Relaxed structures: BaIr2As2

In BaIr2As2, a fraction x of the Ir atoms was replaced by Co. Every composition used one cell of 10 atoms with 4 of these sites, and the atoms and the lattice relaxed.

Ba2CoIr3As4 (C222), spin-polarized, relaxed in PBEsol (doubtful: it relaxed to a cell whose proportions differ from the given one's by over 8%):
{"group": "C222", "cell": {"a": 5.648, "b": 12.742, "c": 5.65}, "sites": [["As", "8l", 0.2409, 0.1071, 0.2595], ["Ba", "4k", 0.25, 0.25, 0.7548], ["Co", "2d", 0, 0, 0.5], ["Ir", "2a", 0, 0, 0], ["Ir", "2b", 0, 0.5, 0], ["Ir", "2c", 0, 0.5, 0.5]]}

Ba2CoIr3As4 (C222), spin-polarized, relaxed in HSE06:
{"group": "C222", "cell": {"a": 5.777, "b": 12.586, "c": 5.779}, "sites": [["As", "8l", 0.2414, 0.1032, 0.2589], ["Ba", "4k", 0.25, 0.25, 0.7541], ["Co", "2d", 0, 0, 0.5], ["Ir", "2a", 0, 0, 0], ["Ir", "2b", 0, 0.5, 0], ["Ir", "2c", 0, 0.5, 0.5]]}

BaCoIrAs2 (F222), relaxed in r2SCAN:
{"group": "F222", "cell": {"a": 5.58, "b": 5.581, "c": 13.135}, "sites": [["As", "8g", 0, 0, 0.3536], ["Ba", "4a", 0, 0, 0], ["Co", "4d", 0.25, 0.25, 0.75], ["Ir", "4c", 0.25, 0.25, 0.25]]}

BaCoIrAs2 (F222), relaxed in PBEsol (doubtful: it relaxed to a cell whose proportions differ from the given one's by over 8%):
{"group": "F222", "cell": {"a": 5.537, "b": 5.538, "c": 12.911}, "sites": [["As", "8g", 0, 0, 0.3562], ["Ba", "4a", 0, 0, 0], ["Co", "4c", 0.25, 0.25, 0.25], ["Ir", "4d", 0.25, 0.25, 0.75]]}

BaCoIrAs2 (F222), relaxed in HSE06:
{"group": "F222", "cell": {"a": 5.573, "b": 5.575, "c": 12.968}, "sites": [["As", "8g", 0, 0, 0.3535], ["Ba", "4a", 0, 0, 0], ["Co", "4d", 0.25, 0.25, 0.75], ["Ir", "4c", 0.25, 0.25, 0.25]]}

Ba2Co3IrAs4 (C222), spin-polarized, relaxed in PBEsol (doubtful: it relaxed to a cell whose proportions differ from the given one's by over 8%):
{"group": "C222", "cell": {"a": 5.508, "b": 12.701, "c": 5.506}, "sites": [["As", "8l", 0.2399, 0.398, 0.2611], ["Ba", "4k", 0.25, 0.25, 0.7558], ["Co", "2b", 0, 0.5, 0], ["Co", "2c", 0, 0.5, 0.5], ["Co", "2d", 0, 0, 0.5], ["Ir", "2a", 0, 0, 0]]}

Ba2Co3IrAs4 (C222), spin-polarized, relaxed in HSE06 (doubtful):
{"group": "C222", "cell": {"a": 5.846, "b": 12.352, "c": 5.855}, "sites": [["As", "8l", 0.2494, 0.3963, 0.2508], ["Ba", "4k", 0.25, 0.25, 0.7437], ["Co", "2a", 0, 0, 0], ["Co", "2b", 0, 0.5, 0], ["Co", "2d", 0, 0, 0.5], ["Ir", "2c", 0, 0.5, 0.5]]}

BaCo2As2 (Fmmm), relaxed in r2SCAN:
{"group": "Fmmm", "cell": {"a": 5.434, "b": 5.436, "c": 13.037}, "sites": [["As", "8i", 0, 0, 0.348], ["Ba", "4a", 0, 0, 0], ["Co", "8f", 0.25, 0.25, 0.25]]}

BaCo2As2 (Fmmm), relaxed in PBEsol (doubtful: it relaxed to a cell whose proportions differ from the given one's by over 8%):
{"group": "Fmmm", "cell": {"a": 5.391, "b": 5.396, "c": 12.805}, "sites": [["As", "8i", 0, 0, 0.3501], ["Ba", "4a", 0, 0, 0], ["Co", "8f", 0.25, 0.25, 0.25]]}

BaCo2As2 (Fmmm), relaxed in HSE06:
{"group": "Fmmm", "cell": {"a": 5.401, "b": 5.404, "c": 12.893}, "sites": [["As", "8i", 0, 0, 0.3481], ["Ba", "4a", 0, 0, 0], ["Co", "8f", 0.25, 0.25, 0.25]]}
